Relaxed structures: NbC

In NbC, one Nb atom in 16 was replaced by Ag, Cd or Pb. All runs used one cell of 32 atoms, in which the atoms and the lattice relaxed.

NbC (Fm-3m), relaxed in SG4 (VASP):
{"group": "Fm-3m", "cell": {"a": 4.443}, "sites": [["C", "4b", 0, 0, 0.5], ["Nb", "4a", 0, 0, 0]]}

Ag substituting for Nb in NbC (Fm-3m), 1 in 16, relaxed in r2SCAN (VASP):
{"group": "Im-3m", "cell": {"a": 8.99}, "sites": [["Ag", "2a", 0, 0, 0], ["C", "8c", 0.25, 0.25, 0.25], ["C", "12d", 0, 0.25, 0.5], ["C", "12e", 0, 0, 0.2592], ["Nb", "6b", 0, 0, 0.5], ["Nb", "24h", 0, 0.2503, 0.2503]]}

Ag substituting for Nb in NbC (Fm-3m), 1 in 16, relaxed in PBEsol (VASP):
{"group": "Im-3m", "cell": {"a": 8.921}, "sites": [["Ag", "2a", 0, 0, 0], ["C", "8c", 0.25, 0.25, 0.25], ["C", "12d", 0, 0.25, 0.5], ["C", "12e", 0, 0, 0.2578], ["Nb", "6b", 0, 0, 0.5], ["Nb", "24h", 0, 0.2506, 0.2506]]}

Ag substituting for Nb in NbC (Fm-3m), 1 in 16, relaxed in SG4 (VASP):
{"group": "Im-3m", "cell": {"a": 8.909}, "sites": [["Ag", "2a", 0, 0, 0], ["C", "8c", 0.25, 0.25, 0.25], ["C", "12d", 0, 0.25, 0.5], ["C", "12e", 0, 0, 0.2577], ["Nb", "6b", 0, 0, 0.5], ["Nb", "24h", 0, 0.2506, 0.2506]]}

Cd substituting for Nb in NbC (Fm-3m), 1 in 16, relaxed in r2SCAN (VASP):
{"group": "Im-3m", "cell": {"a": 9.002}, "sites": [["C", "8c", 0.25, 0.25, 0.25], ["C", "12d", 0, 0.25, 0.5], ["C", "12e", 0, 0, 0.2593], ["Cd", "2a", 0, 0, 0], ["Nb", "6b", 0, 0, 0.5], ["Nb", "24h", 0, 0.2513, 0.2513]]}

Cd substituting for Nb in NbC (Fm-3m), 1 in 16, relaxed in PBEsol (VASP):
{"group": "Im-3m", "cell": {"a": 8.934}, "sites": [["C", "8c", 0.25, 0.25, 0.25], ["C", "12d", 0, 0.25, 0.5], ["C", "12e", 0, 0, 0.2587], ["Cd", "2a", 0, 0, 0], ["Nb", "6b", 0, 0, 0.5], ["Nb", "24h", 0, 0.2512, 0.2512]]}

Cd substituting for Nb in NbC (Fm-3m), 1 in 16, relaxed in SG4 (VASP):
{"group": "Im-3m", "cell": {"a": 8.922}, "sites": [["C", "8c", 0.25, 0.25, 0.25], ["C", "12d", 0, 0.25, 0.5], ["C", "12e", 0, 0, 0.2587], ["Cd", "2a", 0, 0, 0], ["Nb", "6b", 0, 0, 0.5], ["Nb", "24h", 0, 0.2511, 0.2511]]}

Pb substituting for Nb in NbC (Fm-3m), 1 in 16, relaxed in r2SCAN (VASP):
{"group": "Im-3m", "cell": {"a": 9.043}, "sites": [["C", "8c", 0.25, 0.25, 0.25], ["C", "12d", 0, 0.25, 0.5], ["C", "12e", 0, 0, 0.2604], ["Nb", "6b", 0, 0, 0.5], ["Nb", "24h", 0, 0.2559, 0.2559], ["Pb", "2a", 0, 0, 0]]}

Pb substituting for Nb in NbC (Fm-3m), 1 in 16, relaxed in PBEsol (VASP):
{"group": "Im-3m", "cell": {"a": 8.973}, "sites": [["C", "8c", 0.25, 0.25, 0.25], ["C", "12d", 0, 0.25, 0.5], ["C", "12e", 0, 0, 0.2595], ["Nb", "6b", 0, 0, 0.5], ["Nb", "24h", 0, 0.2555, 0.2555], ["Pb", "2a", 0, 0, 0]]}

Pb substituting for Nb in NbC (Fm-3m), 1 in 16, relaxed in SG4 (VASP):
{"group": "Im-3m", "cell": {"a": 8.959}, "sites": [["C", "8c", 0.25, 0.25, 0.25], ["C", "12d", 0, 0.25, 0.5], ["C", "12e", 0, 0, 0.2593], ["Nb", "6b", 0, 0, 0.5], ["Nb", "24h", 0, 0.2552, 0.2552], ["Pb", "2a", 0, 0, 0]]}
